Relaxed structures: Bi2Se3

The crystal structure of Bi2Se3 was changed from R-3m to Immm or C2/c. The composition was held, and the atoms and the lattice relaxed within each structure's symmetry.

Bi2Se3 (Immm), unstable to distortion according to a learned potential, relaxed in PBE+D3(BJ) (VASP):
{"group": "Immm", "cell": {"a": 4.0, "b": 5.962, "c": 22.691}, "sites": [["Bi", "4j", 0, 0.5, 0.0978], ["Bi", "4j", 0, 0.5, 0.3059], ["Se", "2b", 0, 0.5, 0.5], ["Se", "2c", 0, 0, 0.5], ["Se", "4i", 0, 0, 0.1025], ["Se", "4i", 0, 0, 0.3053]]}

Bi2Se3 (C2/c), unstable to distortion according to a learned potential, relaxed in PBE+D3(BJ) (VASP):
{"group": "C2/c", "cell": {"a": 10.692, "b": 7.463, "c": 7.337, "beta": 108.58}, "sites": [["Bi", "8f", 0.1729, 0.3431, 0.6994], ["Se", "4e", 0, 0.393, 0.25], ["Se", "8f", 0.1488, 0.0375, 0.9539]]}
